Relaxed structures: VW2NbS8

A uniaxial stress strained VW2NbS8 along [100]. Positive strain is tensile. Indices refer to the conventional cell of the ordered crystal (Pmm2). On the hexagonal axes of the simpler crystal in which V and Nb aren't told apart, [100] is of the type <11-20>. The atoms and the rest of the lattice relaxed, so that the only stress is the imposed one.

VW2NbS8 (Pmm2), -1% uniaxial strain along [100], spin-polarized, relaxed in PBE+D3(BJ) (VASP):
{"group": "Pmm2", "cell": {"a": 3.156, "b": 11.948, "c": 5.531}, "sites": [["Nb", "1b", 0, 0.5, 0.3341], ["S", "2g", 0, 0.131, 0.3332], ["S", "2g", 0, 0.3732, 0.6772], ["S", "2h", 0.5, 0.1309, 0.833], ["S", "2h", 0.5, 0.3688, 0.156], ["V", "1d", 0.5, 0.5, 0.8358], ["W", "1a", 0, 0, 0.6657], ["W", "1c", 0.5, 0, 0.1656]]}

VW2NbS8 (Pmm2), +1% uniaxial strain along [100], spin-polarized, relaxed in PBE+D3(BJ) (VASP):
{"group": "Pmm2", "cell": {"a": 3.22, "b": 11.923, "c": 5.505}, "sites": [["Nb", "1b", 0, 0.5, 0.3341], ["S", "2g", 0, 0.1306, 0.3313], ["S", "2g", 0, 0.3734, 0.679], ["S", "2h", 0.5, 0.1305, 0.8311], ["S", "2h", 0.5, 0.3693, 0.1584], ["V", "1d", 0.5, 0.5, 0.8359], ["W", "1a", 0, 0, 0.6654], ["W", "1c", 0.5, 0, 0.1653]]}

VW2NbS8 (Pmm2), +2% uniaxial strain along [100], spin-polarized, relaxed in PBE+D3(BJ) (VASP):
{"group": "Pmm2", "cell": {"a": 3.252, "b": 11.911, "c": 5.49}, "sites": [["Nb", "1b", 0, 0.5, 0.334], ["S", "2g", 0, 0.1303, 0.3303], ["S", "2g", 0, 0.3735, 0.6798], ["S", "2h", 0.5, 0.1303, 0.8301], ["S", "2h", 0.5, 0.3696, 0.1596], ["V", "1d", 0.5, 0.5, 0.8359], ["W", "1a", 0, 0, 0.6652], ["W", "1c", 0.5, 0, 0.1651]]}

VW2NbS8 (Pmm2), +2% uniaxial strain along [100], other dimensions held, spin-polarized, relaxed in PBE+D3(BJ) (VASP):
{"group": "Pmm2", "cell": {"a": 3.252, "b": 11.935, "c": 5.518}, "sites": [["Nb", "1b", 0, 0.5, 0.334], ["S", "2g", 0, 0.1299, 0.3307], ["S", "2g", 0, 0.3739, 0.6793], ["S", "2h", 0.5, 0.1298, 0.8305], ["S", "2h", 0.5, 0.37, 0.1591], ["V", "1d", 0.5, 0.5, 0.836], ["W", "1a", 0, 0, 0.6653], ["W", "1c", 0.5, 0, 0.1652]]}
